Computed properties of Cu2Zn2SSe3 (Cmmm)

Cu2Zn2SSe3 was built from Sn2Ge2SSe3 (Cmmm; itself made from GeSe by substitution) by replacing Sn by Cu, then replacing Ge by Zn.

We optimised the atoms and lattice with plane-wave r2SCAN in VASP, keeping the symmetry. We then ran the hybrid HSE06 (VASP) on the result. For comparison we relaxed it with PBEsol (GPAW) and the machine-learned potential PET-MAD-S 1.6.

Computing times, on virtual CPUs of a shared Intel Xeon server
Method | k-points | One run
r2SCAN (VASP) | 6×6×10 | not given
r2SCAN (GPAW) | 6×6×10 | 4 min on 8 CPUs
PBEsol (GPAW) | 6×6×10 | 2.2 min on 4 CPUs
r2SCAN-L (VASP) | 6×6×10 | not given
HSE06 (VASP) | 6×6×8 | not given
PET-MAD-S 1.6 | n/a | under 1 s on 1 CPU
PBEsol+DMFT (w2dynamics) | 10×6×6 | not given
One run is the wall time to compute the 8-atom cell from scratch, at fixed geometry with those k-points, plus any analysis of its bands, orbitals and charges, which differs between methods. HSE06 (VASP) takes its exact exchange from every second k-point along each axis. DMFT's k-points and times are for primitive cells, which can have fewer atoms, and one run covers its bands and all the iterations of its loop.

A machine-learned potential finds that this structure, once disturbed, distorts and gains at least 52 meV per atom. The formation energy's elemental references include the S8 molecule. HSE06 tends to make a metal's bands too wide and its moments too large, so a GGA is often nearer to measurement. The density of states is a broadened average over interpolated bands, and can be 20% or more from the value at the Fermi level itself.

Orthorhombic, Cmmm (No. 65), with a = 7.314 Å, b = 10.275 Å, c = 3.648 Å
S 2a (0, 0, 0)
Zn 4i (0, 0.2419, 0)
Se 2b (0, 1/2, 0), 4f (1/4, 1/4, 1/2)
Cu 4h (0.242, 0, 1/2)

At 0 K, PET-MAD-S 1.6 finds it unstable, with imaginary vibration at the zone centre (down to 147i cm⁻¹).

Method | Formation energy (eV/atom) | Volume per atom (Å³) | Bulk modulus (GPa) | Density of states at E_F (states/eV per atom)
r2SCAN | −0.322 | 17.13 | n/a | 0.34
HSE06 | n/a | n/a | n/a | 0.23
PBEsol | −0.252 | 16.63 | n/a | 0.37
PET-MAD-S 1.6 | −0.317 | 17.06 | 90 | n/a

It has no band gap in r2SCAN, and the states at the Fermi level are mainly Se p and Cu d. It has none in HSE06 either. Dynamical mean-field theory (PBEsol+DMFT in w2dynamics; U = 9.4 eV and J = 0.98 eV on Cu d; a static U of 3 eV on S p and 3 eV on Se p) describes the paramagnet at 600 K. Such results depend on U and J, and some true Mott insulators stay metals. The paramagnet is a Fermi liquid. It has a mass enhancement of 1.0 and no large unscreened d moment.